Relaxed structures: F

In pure F, every F atom was replaced by Cl or Br. Each began in the structure of F, and the atoms and the lattice relaxed within its symmetry.

F (I4/m), relaxed in HSE06+D3 (VASP) (doubtful: two programs disagree under rev-vdW-DF2):
{"group": "I4/m", "cell": {"a": 9.493, "c": 3.123}, "sites": [["F", "8h", 0.0047, 0.3099, 0], ["F", "8h", 0.1103, 0.2084, 0]]}

F (I4/m), relaxed in rev-vdW-DF2 (Quantum ESPRESSO) (doubtful: two programs disagree under rev-vdW-DF2):
{"group": "I4/m", "cell": {"a": 9.194, "c": 3.085}, "sites": [["F", "8h", 0.0024, 0.3081, 0], ["F", "8h", 0.1149, 0.2018, 0]]}

F (I4/m), relaxed in PBEsol+D3(BJ) (SIESTA):
{"group": "I4/m", "cell": {"a": 8.814, "c": 2.984}, "sites": [["F", "8h", 0.0007, 0.6939, 0], ["F", "8h", 0.1187, 0.1977, 0]]}

Cl (I4/m), unstable to distortion according to a learned potential, relaxed in HSE06+D3 (VASP) (doubtful: two programs disagree under rev-vdW-DF2):
{"group": "I4/m", "cell": {"a": 11.999, "c": 4.031}, "sites": [["Cl", "8h", 0.0143, 0.6924, 0], ["Cl", "8h", 0.1125, 0.2032, 0]]}

Cl (I4/m), unstable to distortion according to a learned potential, relaxed in rev-vdW-DF2 (Quantum ESPRESSO) (doubtful: two programs disagree under rev-vdW-DF2):
{"group": "I4/m", "cell": {"a": 11.247, "c": 3.765}, "sites": [["Cl", "8h", 0.0567, 0.7018, 0], ["Cl", "8h", 0.0995, 0.2021, 0]]}

Cl (I4/m), unstable to distortion according to a learned potential, relaxed in r2SCAN+D3(BJ) (VASP) (doubtful: two programs disagree under rev-vdW-DF2):
{"group": "I4/m", "cell": {"a": 11.259, "c": 3.8}, "sites": [["Cl", "8h", 0.038, 0.6929, 0], ["Cl", "8h", 0.107, 0.2042, 0]]}

Cl (I4/m), unstable to distortion according to a learned potential, relaxed in PBEsol+D3(BJ) (SIESTA):
{"group": "I4/m", "cell": {"a": 10.732, "c": 3.638}, "sites": [["Cl", "8h", 0.0557, 0.7, 0], ["Cl", "8h", 0.1112, 0.1948, 0]]}

Br (I4/m), unstable to distortion according to a learned potential, relaxed in HSE06+D3 (VASP):
{"group": "I4/m", "cell": {"a": 12.384, "c": 4.249}, "sites": [["Br", "8h", 0.0546, 0.7061, 0], ["Br", "8h", 0.1048, 0.1942, 0]]}

Br (I4/m), unstable to distortion according to a learned potential, relaxed in rev-vdW-DF2 (Quantum ESPRESSO) (doubtful: this method may have relaxed the cell to another structure than the given one):
{"group": "I4/m", "cell": {"a": 11.864, "c": 4.037}, "sites": [["Br", "8h", 0.0519, 0.6984, 0], ["Br", "8h", 0.1263, 0.1834, 0]]}

Br (I4/m), unstable to distortion according to a learned potential, relaxed in PBEsol+D3(BJ) (SIESTA) (doubtful: this method may have relaxed the cell to another structure than the given one):
{"group": "I4/m", "cell": {"a": 11.505, "c": 3.865}, "sites": [["Br", "8h", 0.0541, 0.6918, 0], ["Br", "8h", 0.128, 0.1867, 0]]}
